Relaxed structures: MgZn2S2Te

One point defect at a time was put into MgZn2S2Te: Mg vacancy; Mg-on-Zn antisite (next to 1 S and 3 Te). The perfect cell has 54 atoms. Its lattice was held, and the atoms relaxed.

MgZn2S2Te (P3m1), relaxed in r2SCAN+D3(BJ)-ATM:
{"group": "P3m1", "cell": {"a": 4.043, "c": 9.85}, "sites": [["Mg", "1b", "1/3", "2/3", 0.6688], ["S", "1a", 0, 0, 0.7439], ["S", "1b", "1/3", "2/3", 0.4201], ["Te", "1c", "2/3", "1/3", 0.0857], ["Zn", "1a", 0, 0, 0.9791], ["Zn", "1c", "2/3", "1/3", 0.3524]]}

A neutral Mg vacancy in MgZn2S2Te (P3m1), 54-atom cell, spin-polarized, relaxed in r2SCAN:
{"group": "R3m", "cell": {"a": 12.178, "c": 29.687}, "sites": [["Mg", "3a", 0, 0, 0.5546], ["Mg", "3a", 0, 0, 0.8879], ["Mg", "18c", 0.0065, 0.3369, 0.8876], ["S", "3a", 0, 0, 0.3023], ["S", "3a", 0, 0, 0.6376], ["S", "3a", 0, 0, 0.9709], ["S", "9b", 0.22, 0.11, 0.1977], ["S", "9b", 0.2218, 0.4436, 0.5304], ["S", "9b", 0.2222, 0.4444, 0.1968], ["S", "18c", 0.0002, 0.3331, 0.3044], ["Te", "9b", 0.1103, 0.2206, 0.0822], ["Te", "9b", 0.1106, 0.5553, 0.0819], ["Te", "9b", 0.1107, 0.5553, 0.4153], ["Zn", "9b", 0.106, 0.212, 0.324], ["Zn", "9b", 0.1097, 0.5549, 0.325], ["Zn", "9b", 0.1099, 0.555, 0.6587], ["Zn", "9b", 0.2213, 0.1107, 0.123], ["Zn", "9b", 0.2219, 0.4438, 0.4533], ["Zn", "9b", 0.222, 0.4439, 0.1194]]}

A neutral Mg vacancy in MgZn2S2Te (P3m1), 54-atom cell, spin-polarized, relaxed in PBEsol (doubtful):
{"group": "R3m", "cell": {"a": 12.112, "c": 29.515}, "sites": [["Mg", "3a", 0, 0, 0.2213], ["Mg", "3a", 0, 0, 0.5545], ["Mg", "18c", 0.0077, 0.3376, 0.5541], ["S", "3a", 0, 0, 0.3048], ["S", "3a", 0, 0, 0.638], ["S", "3a", 0, 0, 0.9679], ["S", "9b", 0.2138, 0.1069, 0.8649], ["S", "9b", 0.2216, 0.4432, 0.1969], ["S", "9b", 0.2221, 0.4441, 0.8632], ["S", "18c", 0.0002, 0.3329, 0.9714], ["Te", "9b", 0.11, 0.2201, 0.7488], ["Te", "9b", 0.1101, 0.555, 0.082], ["Te", "9b", 0.1105, 0.5553, 0.7482], ["Zn", "9b", 0.1059, 0.2118, 0.9908], ["Zn", "9b", 0.1095, 0.5547, 0.9917], ["Zn", "9b", 0.11, 0.555, 0.3254], ["Zn", "9b", 0.2213, 0.1106, 0.7899], ["Zn", "9b", 0.2218, 0.4437, 0.1197], ["Zn", "9b", 0.2219, 0.4437, 0.7858]]}

A neutral Mg vacancy in MgZn2S2Te (P3m1), 54-atom cell, spin-polarized, relaxed in r2SCAN+D3(BJ)-ATM:
{"group": "R3m", "cell": {"a": 12.128, "c": 29.55}, "sites": [["Mg", "3a", 0, 0, 0.2213], ["Mg", "3a", 0, 0, 0.5545], ["Mg", "18c", 0.0069, 0.3372, 0.5543], ["S", "3a", 0, 0, 0.3044], ["S", "3a", 0, 0, 0.6376], ["S", "3a", 0, 0, 0.9683], ["S", "9b", 0.2176, 0.1088, 0.8649], ["S", "9b", 0.2217, 0.4434, 0.1971], ["S", "9b", 0.2222, 0.4444, 0.8635], ["S", "18c", 0.0002, 0.3338, 0.6378], ["Te", "9b", 0.1102, 0.5551, 0.082], ["Te", "9b", 0.1103, 0.2205, 0.7488], ["Te", "9b", 0.1106, 0.5553, 0.7483], ["Zn", "9b", 0.106, 0.2119, 0.9904], ["Zn", "9b", 0.1097, 0.5548, 0.9916], ["Zn", "9b", 0.11, 0.555, 0.3253], ["Zn", "9b", 0.221, 0.1105, 0.7899], ["Zn", "9b", 0.2219, 0.4437, 0.1199], ["Zn", "9b", 0.222, 0.4439, 0.786]]}

A neutral Mg-on-Zn antisite (next to 1 S and 3 Te) in MgZn2S2Te (P3m1), 54-atom cell, relaxed in r2SCAN:
{"group": "R3m", "cell": {"a": 12.178, "c": 29.687}, "sites": [["Mg", "3a", 0, 0, 0.01], ["Mg", "9b", 0.1087, 0.5543, 0.7787], ["Mg", "9b", 0.1107, 0.5553, 0.4434], ["Mg", "9b", 0.111, 0.222, 0.4431], ["S", "3a", 0, 0, 0.0906], ["S", "3a", 0, 0, 0.418], ["S", "3a", 0, 0, 0.7521], ["S", "9b", 0.1099, 0.555, 0.8611], ["S", "9b", 0.1106, 0.2212, 0.5259], ["S", "9b", 0.1108, 0.5554, 0.5261], ["S", "18c", 0.0002, 0.333, 0.085], ["Te", "9b", 0.2202, 0.4403, 0.6364], ["Te", "9b", 0.2218, 0.1109, 0.6384], ["Te", "9b", 0.222, 0.4441, 0.9716], ["Zn", "3a", 0, 0, 0.3398], ["Zn", "3a", 0, 0, 0.6739], ["Zn", "9b", 0.2211, 0.1106, 0.5496], ["Zn", "9b", 0.2217, 0.4434, 0.548], ["Zn", "9b", 0.2219, 0.4439, 0.8829], ["Zn", "18c", 0.0002, 0.3337, 0.34]]}

A neutral Mg-on-Zn antisite (next to 1 S and 3 Te) in MgZn2S2Te (P3m1), 54-atom cell, relaxed in PBEsol:
{"group": "R3m", "cell": {"a": 12.112, "c": 29.515}, "sites": [["Mg", "3a", 0, 0, 0.0105], ["Mg", "9b", 0.1081, 0.5541, 0.779], ["Mg", "9b", 0.1106, 0.5553, 0.4434], ["Mg", "9b", 0.111, 0.222, 0.4431], ["S", "3a", 0, 0, 0.0914], ["S", "3a", 0, 0, 0.4177], ["S", "3a", 0, 0, 0.752], ["S", "9b", 0.1098, 0.5549, 0.8617], ["S", "9b", 0.1106, 0.2212, 0.5263], ["S", "9b", 0.1108, 0.5554, 0.5264], ["S", "18c", 0.0002, 0.333, 0.0847], ["Te", "9b", 0.2202, 0.4403, 0.6361], ["Te", "9b", 0.2218, 0.1109, 0.6383], ["Te", "9b", 0.222, 0.444, 0.9714], ["Zn", "3a", 0, 0, 0.3396], ["Zn", "3a", 0, 0, 0.6739], ["Zn", "9b", 0.221, 0.1105, 0.5496], ["Zn", "9b", 0.2218, 0.4435, 0.5477], ["Zn", "9b", 0.2219, 0.4439, 0.8828], ["Zn", "18c", 0, 0.3337, 0.3398]]}

A neutral Mg-on-Zn antisite (next to 1 S and 3 Te) in MgZn2S2Te (P3m1), 54-atom cell, relaxed in r2SCAN+D3(BJ)-ATM:
{"group": "R3m", "cell": {"a": 12.128, "c": 29.55}, "sites": [["Mg", "3a", 0, 0, 0.0102], ["Mg", "9b", 0.1086, 0.5543, 0.7788], ["Mg", "9b", 0.1107, 0.5553, 0.4434], ["Mg", "9b", 0.111, 0.222, 0.4431], ["S", "3a", 0, 0, 0.0908], ["S", "3a", 0, 0, 0.4181], ["S", "3a", 0, 0, 0.7523], ["S", "9b", 0.1099, 0.555, 0.8611], ["S", "9b", 0.1106, 0.2212, 0.5259], ["S", "9b", 0.1108, 0.5554, 0.5261], ["S", "18c", 0.0002, 0.333, 0.0851], ["Te", "9b", 0.2203, 0.4405, 0.6363], ["Te", "9b", 0.2218, 0.1109, 0.6383], ["Te", "9b", 0.2221, 0.4441, 0.9715], ["Zn", "3a", 0, 0, 0.3398], ["Zn", "3a", 0, 0, 0.674], ["Zn", "9b", 0.2211, 0.1105, 0.5495], ["Zn", "9b", 0.2217, 0.4435, 0.5478], ["Zn", "9b", 0.222, 0.4439, 0.8828], ["Zn", "18c", 0.0001, 0.3337, 0.34]]}
